Relaxed structures: InGaPAs

In strained InGaPAs, one In atom in 8 was replaced by Sn or Pb. All runs used one cell of 32 atoms, in which the atoms and the lattice normal to the strained plane relaxed.

InGaPAs (Pmm2), under -1% of biaxial strain in the (001) plane ({001} on the underlying tetragonal axes), relaxed in PBE (VASP):
{"group": "Pmm2", "cell": {"a": 4.07, "b": 4.097, "c": 5.938}, "sites": [["As", "1b", 0, 0.5, 0.2294], ["Ga", "1a", 0, 0, 0.9918], ["In", "1d", 0.5, 0.5, 0.5094], ["P", "1c", 0.5, 0, 0.7694]]}

Sn substituting for In in InGaPAs (Pmm2), under -1% of biaxial strain in the (001) plane ({001} on the underlying tetragonal axes), 1 in 8, relaxed in PBE (VASP):
{"group": "Fmm2", "cell": {"a": 16.281, "b": 16.387, "c": 11.956}, "sites": [["As", "8d", 0.1252, 0, 0.135], ["As", "8d", 0.1262, 0, 0.6358], ["As", "16e", 0.1252, 0.2494, 0.1355], ["Ga", "16e", 0.1242, 0.1265, 0.7547], ["Ga", "16e", 0.1264, 0.1244, 0.2539], ["In", "4a", 0, 0, 0.9951], ["In", "8b", 0.25, 0.25, 0.495], ["In", "8c", 0, 0.2495, 0.9967], ["In", "8d", 0.2491, 0, 0.9932], ["P", "8c", 0, 0.1253, 0.365], ["P", "8c", 0, 0.1253, 0.8657], ["P", "16e", 0.2493, 0.1251, 0.8651], ["Sn", "4a", 0, 0, 0.4955]]}

Pb substituting for In in InGaPAs (Pmm2), under -1% of biaxial strain in the (001) plane ({001} on the underlying tetragonal axes), 1 in 8, relaxed in PBE (VASP):
{"group": "Fmm2", "cell": {"a": 16.281, "b": 16.387, "c": 12.017}, "sites": [["As", "8d", 0.1248, 0, 0.1349], ["As", "8d", 0.1305, 0, 0.6421], ["As", "16e", 0.1254, 0.2491, 0.6344], ["Ga", "16e", 0.1255, 0.1261, 0.7567], ["Ga", "16e", 0.126, 0.1259, 0.2517], ["In", "4a", 0, 0, 0.9956], ["In", "8b", 0.25, 0.25, 0.4953], ["In", "8c", 0, 0.2491, 0.9958], ["In", "8d", 0.2493, 0, 0.9945], ["P", "8c", 0, 0.1245, 0.8659], ["P", "8c", 0, 0.1308, 0.3582], ["P", "16e", 0.2492, 0.1255, 0.366], ["Pb", "4a", 0, 0, 0.4958]]}
